Relaxed structures: Y2Pd5Ag

One point defect at a time was put into Y2Pd5Ag: Y-on-Pd antisite (next to 8 Pd and 4 Y); Y-on-Ag antisite. The perfect cell has 32 atoms. Its lattice was held, and the atoms relaxed.

Y2Pd5Ag (I4/mmm), relaxed in r2SCAN:
{"group": "I4/mmm", "cell": {"a": 5.902, "c": 8.013}, "sites": [["Ag", "2b", 0, 0, 0.5], ["Pd", "2a", 0, 0, 0], ["Pd", "8f", 0.25, 0.25, 0.25], ["Y", "4c", 0, 0.5, 0]]}

Y2Pd5Ag (I4/mmm), relaxed in PBEsol:
{"group": "I4/mmm", "cell": {"a": 5.839, "c": 7.955}, "sites": [["Ag", "2b", 0, 0, 0.5], ["Pd", "2a", 0, 0, 0], ["Pd", "8f", 0.25, 0.25, 0.25], ["Y", "4c", 0, 0.5, 0]]}

A neutral Y-on-Pd antisite (next to 8 Pd and 4 Y) in Y2Pd5Ag (I4/mmm), 32-atom cell, relaxed in r2SCAN:
{"group": "I4/mmm", "cell": {"a": 8.347, "c": 16.025}, "sites": [["Ag", "4c", 0, 0.5, 0], ["Ag", "4e", 0, 0, 0.2396], ["Pd", "2b", 0, 0, 0.5], ["Pd", "4d", 0, 0.5, 0.25], ["Pd", "16n", 0, 0.2468, 0.3716], ["Pd", "16n", 0, 0.261, 0.1216], ["Y", "2a", 0, 0, 0], ["Y", "8f", 0.25, 0.25, 0.25], ["Y", "8h", 0.2327, 0.2327, 0.5]]}

A neutral Y-on-Pd antisite (next to 8 Pd and 4 Y) in Y2Pd5Ag (I4/mmm), 32-atom cell, relaxed in PBEsol:
{"group": "I4/mmm", "cell": {"a": 8.257, "c": 15.91}, "sites": [["Ag", "4c", 0, 0.5, 0], ["Ag", "4e", 0, 0, 0.241], ["Pd", "2b", 0, 0, 0.5], ["Pd", "4d", 0, 0.5, 0.25], ["Pd", "16n", 0, 0.2473, 0.372], ["Pd", "16n", 0, 0.2599, 0.1221], ["Y", "2a", 0, 0, 0], ["Y", "8f", 0.25, 0.25, 0.25], ["Y", "8h", 0.2333, 0.2333, 0.5]]}

A neutral Y-on-Ag antisite in Y2Pd5Ag (I4/mmm), 32-atom cell, relaxed in r2SCAN:
{"group": "I4/mmm", "cell": {"a": 8.347, "c": 16.025}, "sites": [["Ag", "2b", 0, 0, 0.5], ["Ag", "4d", 0, 0.5, 0.25], ["Pd", "4c", 0, 0.5, 0], ["Pd", "4e", 0, 0, 0.2433], ["Pd", "16n", 0, 0.2474, 0.3724], ["Pd", "16n", 0, 0.2573, 0.122], ["Y", "2a", 0, 0, 0], ["Y", "8f", 0.25, 0.25, 0.25], ["Y", "8h", 0.2373, 0.2373, 0.5]]}

A neutral Y-on-Ag antisite in Y2Pd5Ag (I4/mmm), 32-atom cell, relaxed in PBEsol:
{"group": "I4/mmm", "cell": {"a": 8.257, "c": 15.91}, "sites": [["Ag", "2b", 0, 0, 0.5], ["Ag", "4d", 0, 0.5, 0.25], ["Pd", "4c", 0, 0.5, 0], ["Pd", "4e", 0, 0, 0.2439], ["Pd", "16n", 0, 0.2478, 0.3726], ["Pd", "16n", 0, 0.2565, 0.1223], ["Y", "2a", 0, 0, 0], ["Y", "8f", 0.25, 0.25, 0.25], ["Y", "8h", 0.2376, 0.2376, 0.5]]}
